Cubic KTlCl2 from first principles

The starting structure is a calculated one from the Alexandria database (agm002659413).

How was it computed?
Structure relaxed by HSE06 in the program VASP. Also run on that structure: all-electron PBEsol+SOC (FLEUR). Relaxed separately: r2SCAN (VASP) and the machine-learned potential PET-OMat-S.

Computing times, on virtual CPUs of a shared Intel Xeon server
Method | k-points | One run
HSE06 (VASP) | 3×3×3 | not given
r2SCAN (VASP) | 6×6×6 | not given
PBEsol+SOC (FLEUR) | 6×6×6 | 5.8 min on 1 CPU
TASK (VASP) | 6×6×6 | not given
PET-OMat-S | n/a | under 1 s on 1 CPU
One run is the wall time to compute the 4-atom cell from scratch, at fixed geometry with those k-points, plus any analysis of its bands, orbitals and charges, which differs between methods. Semilocal runs correct the energies, forces and stresses of HSE06 (VASP) for a coarse k-mesh, and a single run's time leaves them out.

The HSE06 k-mesh is coarse, which can put its gap about 0.05 eV off.

Where are the atoms?
The crystal is cubic (Fm-3m). Its primitive cell in extended XYZ format, in Å:
4
Lattice="0 3.8541 3.8541 3.8541 0 3.8541 3.8541 3.8541 0" pbc="T T T"
Cl 1.927 1.927 1.927
Cl 5.781 5.781 5.781
K 0 0 0
Tl 3.854 3.854 3.854

What is known of its stability?
At 0 K, PBEsol in the program GPAW finds no imaginary vibration at the zone centre.

What does the calculation predict?
Band gap (eV): HSE06 gives 4.81, r2SCAN gives 4.26, PBEsol+SOC gives 3.53
Formation energy (eV/atom): HSE06 gives −1.500, r2SCAN gives −1.664, PET-OMat-S gives −1.577
Volume per atom (Å³): HSE06 gives 28.62, r2SCAN gives 27.64, PET-OMat-S gives 29.10
Bulk modulus (GPa): PET-OMat-S gives 21
Harmonic-mean electron mass (m_e): r2SCAN gives 0.494, PBEsol+SOC gives 0.563
Harmonic-mean hole mass (m_e): r2SCAN gives 1.48, PBEsol+SOC gives 1.52
Shear modulus (GPa): PET-OMat-S gives 8
Debye temperature from elasticity (K): PET-OMat-S gives 146
Highest TO phonon at Γ (cm⁻¹): PET-OMat-S gives 120

In HSE06 the gap is indirect.